Relaxed structures: Ga2O3

In Ga2O3, one Ga atom in 12 (6-fold site) was replaced by Rh or Hf. All runs used one cell of 30 atoms, in which the atoms and the lattice relaxed.

Ga2O3 (C2/m), relaxed in r2SCAN+SOC:
{"group": "C2/m", "cell": {"a": 12.255, "b": 3.039, "c": 5.808, "beta": 103.8}, "sites": [["Ga", "4i", 0.0905, 0, 0.2948], ["Ga", "4i", 0.1587, 0.5, 0.8145], ["O", "4i", 0.0037, 0.5, 0.2438], ["O", "4i", 0.1642, 0, 0.6091], ["O", "4i", 0.1733, 0, 0.0635]]}

Rh substituting for Ga (6-fold site) in Ga2O3 (C2/m), 1 in 12, relaxed in r2SCAN:
30
Lattice="-1.3755 -3.0512 5.6444 -4.7683 -1.526 -5.6652 6.1433 -4.5765 0.0206" pbc="T T T"
Ga -0.827 -4.592 -4.61
Ga 2.077 -6.1 -3.964
O -1.196 -3.094 -3.443
O 2.546 -6.094 -2.194
O -3.575 -4.57 -2.206
Ga -0.694 -6.103 -1.673
Ga -0.692 -3.049 -1.683
O 0.286 -7.629 -1.378
O 0.278 -4.577 -1.354
O 0.284 -1.524 -1.378
Ga -3.948 -3.04 -1.068
Ga 2.199 -4.578 -1.021
O -2.051 -6.145 -0.38
O -2.046 -3.006 -0.379
O 4.107 -4.58 -0.344
O -4.135 -4.577 0.323
O 2.041 -6.099 0.364
O 2.041 -3.055 0.365
Rh -2.211 -4.576 0.957
Ga 3.948 -6.088 1.057
O -0.287 -7.63 1.381
O -0.242 -4.576 1.445
O -0.281 -1.524 1.386
Ga 0.715 -6.115 1.679
Ga 0.719 -3.04 1.683
O 3.594 -4.577 2.223
O -2.572 -3.008 2.202
O 1.177 -6.118 3.456
Ga -2.077 -3.053 3.966
Ga 0.817 -4.587 4.587

Rh substituting for Ga (6-fold site) in Ga2O3 (C2/m), 1 in 12, relaxed in PBEsol:
30
Lattice="-1.3709 -3.0575 5.6429 -4.7786 -1.5295 -5.6702 6.1491 -4.5865 0.0268" pbc="T T T"
Ga -0.833 -4.602 -4.608
Ga 2.081 -6.114 -3.958
O -1.21 -3.087 -3.455
O 2.565 -6.108 -2.187
O -3.57 -4.581 -2.211
Ga -0.696 -6.114 -1.673
Ga -0.695 -3.056 -1.69
O 0.284 -7.647 -1.379
O 0.279 -4.585 -1.359
O 0.281 -1.528 -1.373
Ga -3.952 -3.048 -1.072
Ga 2.202 -4.587 -1.019
O -2.054 -6.147 -0.369
O -2.048 -3.026 -0.371
O 4.111 -4.589 -0.337
O -4.122 -4.587 0.32
O 2.041 -6.111 0.363
O 2.041 -3.063 0.363
Rh -2.213 -4.586 0.951
Ga 3.951 -6.101 1.062
O -0.285 -7.649 1.383
O -0.258 -4.587 1.446
O -0.28 -1.523 1.388
Ga 0.71 -6.126 1.681
Ga 0.713 -3.049 1.683
O 3.584 -4.586 2.228
O -2.58 -3.028 2.186
O 1.2 -6.129 3.457
Ga -2.075 -3.062 3.954
Ga 0.824 -4.597 4.587

Rh substituting for Ga (6-fold site) in Ga2O3 (C2/m), 1 in 12, relaxed in r2SCAN+SOC:
30
Lattice="-1.3759 -3.0513 5.6444 -4.7678 -1.526 -5.6647 6.1433 -4.5767 0.0202" pbc="T T T"
Ga -0.826 -4.592 -4.61
Ga 2.077 -6.1 -3.964
O -1.196 -3.095 -3.443
O 2.546 -6.094 -2.194
O -3.575 -4.57 -2.205
Ga -0.694 -6.103 -1.673
Ga -0.692 -3.05 -1.683
O 0.287 -7.63 -1.378
O 0.278 -4.577 -1.354
O 0.284 -1.524 -1.38
Ga -3.948 -3.04 -1.067
Ga 2.199 -4.578 -1.021
O -2.051 -6.146 -0.38
O -2.046 -3.006 -0.379
O 4.107 -4.58 -0.344
O -4.135 -4.577 0.324
O 2.041 -6.1 0.364
O 2.041 -3.055 0.364
Rh -2.211 -4.576 0.958
Ga 3.947 -6.088 1.058
O -0.287 -7.63 1.381
O -0.241 -4.576 1.444
O -0.281 -1.524 1.385
Ga 0.715 -6.116 1.679
Ga 0.72 -3.04 1.683
O 3.594 -4.577 2.223
O -2.572 -3.008 2.202
O 1.177 -6.118 3.456
Ga -2.078 -3.053 3.966
Ga 0.817 -4.587 4.587

Rh substituting for Ga (6-fold site) in Ga2O3 (C2/m), 1 in 12, relaxed in HSE06:
30
Lattice="-1.3778 -3.0514 5.6412 -4.7761 -1.5262 -5.662 6.1537 -4.5773 0.0203" pbc="T T T"
Ga -0.827 -4.591 -4.605
Ga 2.078 -6.101 -3.965
O -1.173 -3.085 -3.445
O 2.536 -6.096 -2.191
O -3.601 -4.572 -2.206
Ga -0.692 -6.103 -1.668
Ga -0.691 -3.049 -1.68
O 0.283 -7.631 -1.372
O 0.278 -4.577 -1.353
O 0.282 -1.525 -1.37
Ga -3.957 -3.042 -1.065
Ga 2.202 -4.578 -1.021
O -2.057 -6.135 -0.381
O -2.052 -3.018 -0.381
O 4.11 -4.58 -0.349
O -4.13 -4.577 0.334
O 2.047 -6.101 0.371
O 2.047 -3.055 0.371
Rh -2.212 -4.577 0.952
Ga 3.954 -6.091 1.058
O -0.285 -7.632 1.375
O -0.25 -4.577 1.43
O -0.28 -1.523 1.38
Ga 0.708 -6.113 1.674
Ga 0.711 -3.043 1.677
O 3.615 -4.577 2.222
O -2.55 -3.018 2.196
O 1.163 -6.116 3.454
Ga -2.078 -3.054 3.965
Ga 0.817 -4.587 4.587

Hf substituting for Ga (6-fold site) in Ga2O3 (C2/m), 1 in 12, relaxed in r2SCAN:
30
Lattice="-1.4148 -3.0933 5.7194 -4.8128 -1.5381 -5.7131 6.2249 -4.628 0.004" pbc="T T T"
Ga -0.829 -4.677 -4.669
Ga 2.045 -6.168 -4.037
O -1.171 -3.153 -3.426
O 2.561 -6.163 -2.252
O -3.673 -4.62 -2.212
Ga -0.705 -6.169 -1.691
Ga -0.681 -3.108 -1.627
O 0.292 -7.692 -1.376
O 0.298 -4.643 -1.355
O 0.284 -1.542 -1.436
Ga 2.236 -4.632 -1.08
Ga -4.012 -3.057 -1.1
O -2.08 -6.179 -0.393
O 4.149 -4.628 -0.358
O -2.08 -3.078 -0.38
O 2.102 -6.191 0.362
O -4.22 -4.634 0.367
O 2.093 -3.071 0.359
Ga 3.987 -6.124 1.059
Hf -2.24 -4.636 1.124
O -0.323 -7.699 1.39
O -0.212 -4.633 1.412
O -0.313 -1.569 1.371
Ga 0.767 -6.212 1.68
Ga 0.772 -3.057 1.692
O 3.646 -4.629 2.237
O -2.578 -3.023 2.295
O 1.147 -6.19 3.484
Ga -2.102 -3.065 4.103
Ga 0.799 -4.652 4.614

Hf substituting for Ga (6-fold site) in Ga2O3 (C2/m), 1 in 12, relaxed in PBEsol:
30
Lattice="-1.4104 -3.1003 5.72 -4.8269 -1.5408 -5.7205 6.2343 -4.6372 0.0118" pbc="T T T"
Ga -0.835 -4.685 -4.672
Ga 2.042 -6.181 -4.034
O -1.185 -3.155 -3.429
O 2.573 -6.176 -2.249
O -3.671 -4.629 -2.216
Ga -0.709 -6.179 -1.693
Ga -0.683 -3.113 -1.628
O 0.291 -7.707 -1.375
O 0.297 -4.652 -1.352
O 0.284 -1.544 -1.437
Ga 2.238 -4.641 -1.079
Ga -4.018 -3.064 -1.104
O -2.084 -6.189 -0.39
O 4.154 -4.638 -0.352
O -2.084 -3.088 -0.377
O 2.105 -6.204 0.36
O -4.223 -4.643 0.359
O 2.097 -3.076 0.357
Ga 3.995 -6.139 1.062
Hf -2.245 -4.646 1.127
O -0.322 -7.715 1.391
O -0.218 -4.644 1.414
O -0.312 -1.574 1.37
Ga 0.767 -6.224 1.684
Ga 0.772 -3.066 1.695
O 3.642 -4.638 2.24
O -2.587 -3.033 2.291
O 1.164 -6.201 3.488
Ga -2.098 -3.07 4.1
Ga 0.807 -4.66 4.62

Hf substituting for Ga (6-fold site) in Ga2O3 (C2/m), 1 in 12, relaxed in r2SCAN+SOC:
30
Lattice="-1.413 -3.092 5.7178 -4.8159 -1.5382 -5.7141 6.2262 -4.6268 0.0059" pbc="T T T"
Ga -0.831 -4.676 -4.669
Ga 2.043 -6.166 -4.035
O -1.172 -3.151 -3.425
O 2.561 -6.162 -2.252
O -3.674 -4.619 -2.215
Ga -0.704 -6.168 -1.692
Ga -0.681 -3.107 -1.627
O 0.293 -7.691 -1.377
O 0.298 -4.642 -1.355
O 0.285 -1.542 -1.435
Ga 2.237 -4.631 -1.08
Ga -4.013 -3.057 -1.102
O -2.08 -6.177 -0.395
O 4.15 -4.627 -0.358
O -2.081 -3.078 -0.381
O 2.102 -6.189 0.362
O -4.22 -4.632 0.367
O 2.094 -3.07 0.359
Ga 3.987 -6.122 1.06
Hf -2.241 -4.634 1.122
O -0.323 -7.697 1.388
O -0.213 -4.631 1.411
O -0.314 -1.568 1.371
Ga 0.766 -6.21 1.679
Ga 0.772 -3.055 1.692
O 3.647 -4.627 2.238
O -2.577 -3.023 2.294
O 1.149 -6.188 3.482
Ga -2.1 -3.064 4.101
Ga 0.802 -4.651 4.612

Hf substituting for Ga (6-fold site) in Ga2O3 (C2/m), 1 in 12, relaxed in HSE06:
30
Lattice="-1.417 -3.091 5.724 -4.8229 -1.5431 -5.7216 6.2386 -4.6323 0.0007" pbc="T T T"
Ga -0.828 -4.684 -4.677
Ga 2.048 -6.176 -4.047
O -1.153 -3.152 -3.435
O 2.545 -6.169 -2.256
O -3.697 -4.626 -2.218
Ga -0.699 -6.176 -1.695
Ga -0.679 -3.111 -1.636
O 0.289 -7.704 -1.378
O 0.294 -4.647 -1.354
O 0.28 -1.546 -1.431
Ga 2.239 -4.638 -1.082
Ga -4.025 -3.061 -1.106
O -2.083 -6.182 -0.403
O 4.156 -4.633 -0.366
O -2.083 -3.085 -0.394
O 2.111 -6.195 0.366
O -4.225 -4.634 0.373
O 2.102 -3.07 0.363
Ga 3.996 -6.125 1.06
Hf -2.241 -4.636 1.103
O -0.318 -7.703 1.383
O -0.209 -4.633 1.408
O -0.311 -1.567 1.37
Ga 0.765 -6.214 1.677
Ga 0.771 -3.056 1.691
O 3.672 -4.629 2.238
O -2.564 -3.03 2.292
O 1.134 -6.194 3.484
Ga -2.106 -3.067 4.104
Ga 0.798 -4.655 4.614
